Tetragonal Zr5CrSb9 from first principles

The starting structure is that of Zr5NiSb9 (P4/n), with Ni replaced by Cr.

VASP relaxed the atoms and the lattice in PBE, with PBE PAW potentials (Cr_pv, Zr_sv, Sb), a 520 eV cutoff, Gaussian smearing of 0.1 eV and 3×3×3 k-points along the computed cell's own vectors. The spins are collinear and spin–orbit coupling is left out, so no moment has an orbital part. An atom's moment is the part within a sphere round it, so the atoms' moments needn't add up to the cell's. In a test, such moments on V to Ni lay typically 0.2 to 0.4 μB from measured ordered moments. In a test, a search of spin orders like the one below ended with antiparallel spins for three in four known antiferromagnets, and with parallel ones for seven in eight ferromagnets.

Computing times, on virtual CPUs of a shared Intel Xeon server
Method | k-points | Work | Runs | Total CPU time
PBE (VASP) | 3×3×3 | 1 cell of 30 atoms, relaxed | 6 | 4.3 h
A total includes any relaxation, mostly from another method's geometry, and further runs for band edges, spin states, other properties or references, whose cells and meshes can differ.

The PBE formation energy is against the pure elements, each relaxed by the same method, and has no fitted corrections. In a test on known compounds, such values lay typically 0.05 eV per atom from measured enthalpies, and over 0.18 in one case of ten. It doesn't show whether the crystal is stable against other compounds.

The crystal is tetragonal (P4/n). Its 30-atom cell in extended XYZ format, in Å:
30
Lattice="9.0645 0 0 0 9.0645 0 0 0 8.6959" pbc="T T T"
Cr 4.532 4.532 0
Cr 0 0 0
Zr 4.532 0 2.233
Zr 0 4.532 6.463
Zr 2.663 5.489 2.314
Zr 6.402 3.575 2.314
Zr 7.195 0.957 6.381
Zr 1.87 8.107 6.381
Zr 3.575 2.663 6.381
Zr 5.489 6.402 6.381
Zr 8.107 7.195 2.314
Zr 0.957 1.87 2.314
Sb 7.077 5.344 8.694
Sb 1.987 3.721 8.694
Sb 2.545 0.812 0.002
Sb 6.52 8.253 0.002
Sb 3.721 7.077 0.002
Sb 5.344 1.987 0.002
Sb 8.253 2.545 8.694
Sb 0.812 6.52 8.694
Sb 0 4.532 3.392
Sb 4.532 0 5.304
Sb 1.779 8.19 3.276
Sb 7.285 0.874 3.276
Sb 6.312 3.658 5.42
Sb 2.753 5.406 5.42
Sb 0.874 1.779 5.42
Sb 8.19 7.285 5.42
Sb 5.406 6.312 3.276
Sb 3.658 2.753 3.276

Spin moments in μB, in the same order of atoms:
PBE: 3.22 −3.22 0.00 0.00 −0.04 −0.04 0.04 0.04 −0.04 −0.04 0.04 0.04 −0.02 −0.02 0.02 0.02 −0.02 −0.02 0.02 0.02 0.00 0.00 0.00 0.00 0.00 0.00 0.00 0.00 0.00 0.00

Net spin moment of the 30-atom cell: PBE gives 0.00 μB
Formation energy: PBE gives −0.474 eV/atom
Volume: PBE gives 23.82 Å³ per atom

In PBE the state given has antiparallel spins that cancel, and no gap or one of under 0.1 eV. Its spins started with sizes of 3 μB on Cr. The crystal was first relaxed from a start with parallel spins, and one other pattern of signs was then tried at that geometry. That lay 46 meV per atom of Cr below the first state, so it was relaxed in its turn and is the one given. The first had parallel spins, with a net moment of 6.94 μB for this cell. An order that wasn't tried may lie lower. The relaxation kept the symmetry of the atoms and their starting spins. Any distortions of under 0.02 Å were then averaged out.